Relaxed structures: NbPd4

One point defect at a time was put into NbPd4: Nb vacancy; Pd vacancy. The perfect cell has 40 atoms. Its lattice was held, and the atoms relaxed.

A neutral Nb vacancy in NbPd4 (I4/m), 40-atom cell, relaxed in r2SCAN:
{"group": "I4/m", "cell": {"a": 8.903, "c": 15.389}, "sites": [["Nb", "2b", 0, 0, 0.5], ["Nb", "4e", 0, 0, 0.2495], ["Nb", "8g", 0, 0.5, 0.1244], ["Pd", "8h", 0.0995, 0.697, 0.5], ["Pd", "8h", 0.0997, 0.6982, 0], ["Pd", "16i", 0.0962, 0.1984, 0.126], ["Pd", "16i", 0.0983, 0.1983, 0.3754], ["Pd", "16i", 0.1002, 0.697, 0.2509]]}

A neutral Nb vacancy in NbPd4 (I4/m), 40-atom cell, relaxed in PBEsol:
{"group": "I4/m", "cell": {"a": 8.817, "c": 15.353}, "sites": [["Nb", "2b", 0, 0, 0.5], ["Nb", "4e", 0, 0, 0.2496], ["Nb", "8g", 0, 0.5, 0.1244], ["Pd", "8h", 0.0995, 0.6972, 0.5], ["Pd", "8h", 0.0999, 0.6991, 0], ["Pd", "16i", 0.0966, 0.1986, 0.1257], ["Pd", "16i", 0.0988, 0.1987, 0.3754], ["Pd", "16i", 0.1003, 0.6975, 0.2508]]}

A neutral Pd vacancy in NbPd4 (I4/m), 40-atom cell, relaxed in r2SCAN:
39
Lattice="6.2957 -6.2957 0 -6.2957 -6.2957 0 0 6.2957 -7.6946" pbc="T T T"
Pd -1.854 -5.657 -5.763
Pd 0.681 -4.414 -5.811
Nb -3.154 -3.148 -5.775
Pd -0.626 -1.869 -5.771
Pd 5.67 -1.864 -5.773
Pd -4.428 -0.587 -5.816
Pd 1.868 -0.635 -5.78
Pd -1.924 0.635 -5.81
Pd 0.606 1.853 -5.79
Nb 3.16 -3.146 -5.745
Pd 5.019 -3.785 -3.852
Pd -5.014 -2.516 -3.868
Nb -0.004 0.002 -3.852
Nb -0.004 -6.294 -3.842
Pd -3.787 -5.022 -3.848
Pd 2.508 -5.022 -3.846
Pd -1.276 -3.785 -3.842
Pd 1.282 -2.516 -3.827
Pd -2.523 -1.288 -3.846
Pd 3.773 -1.288 -3.848
Pd -0.626 -8.165 -1.923
Pd 1.868 -6.931 -1.915
Pd -1.924 -5.66 -1.885
Pd 4.442 -5.657 -1.932
Pd -5.615 -4.414 -1.883
Pd 0.606 -4.442 -1.904
Nb -3.136 -3.146 -1.95
Nb 3.142 -3.148 -1.919
Pd -0.626 -1.864 -1.922
Pd 1.868 -0.587 -1.879
Pd -1.254 -10.084 0
Pd 1.328 -8.865 0
Pd -2.517 -7.59 0
Pd 3.794 -7.568 0
Nb -6.273 -6.283 0
Nb -0.012 -6.306 0
Pd 2.529 -5.012 0
Pd -1.369 -3.789 0
Pd 1.283 -2.516 0

A neutral Pd vacancy in NbPd4 (I4/m), 40-atom cell, relaxed in PBEsol:
39
Lattice="6.2347 -6.2347 0 -6.2347 -6.2347 0 0 6.2347 -7.6764" pbc="T T T"
Pd 0.668 -4.369 -5.792
Nb -3.124 -3.116 -5.761
Pd -0.622 -1.856 -5.757
Pd 5.615 -1.849 -5.76
Pd -4.379 -0.585 -5.799
Pd 1.855 -0.63 -5.765
Pd -1.903 0.629 -5.795
Pd 0.605 1.841 -5.774
Pd -1.841 -5.601 -5.749
Nb 3.128 -3.119 -5.738
Pd -4.969 -2.491 -3.856
Nb -0.004 -6.234 -3.832
Pd -3.75 -4.977 -3.837
Pd 2.485 -4.977 -3.84
Pd -1.263 -3.748 -3.83
Pd 4.972 -3.748 -3.846
Pd 1.266 -2.491 -3.821
Pd -2.498 -1.272 -3.836
Pd 3.737 -1.272 -3.84
Nb -0.004 0.001 -3.844
Pd -0.622 -8.091 -1.919
Pd 1.855 -6.864 -1.911
Pd -1.903 -5.606 -1.881
Pd 4.394 -5.601 -1.927
Pd -5.567 -4.369 -1.884
Pd 0.605 -4.394 -1.902
Nb -3.107 -3.119 -1.938
Nb 3.11 -3.116 -1.916
Pd -0.62 -1.849 -1.916
Pd 1.855 -0.585 -1.877
Pd -1.241 -9.986 0
Pd 1.306 -8.776 0
Pd -2.492 -7.51 0
Pd 3.759 -7.491 0
Nb -6.21 -6.22 0
Nb -0.011 -6.245 0
Pd 2.502 -4.967 0
Pd -1.343 -3.756 0
Pd 1.267 -2.49 0
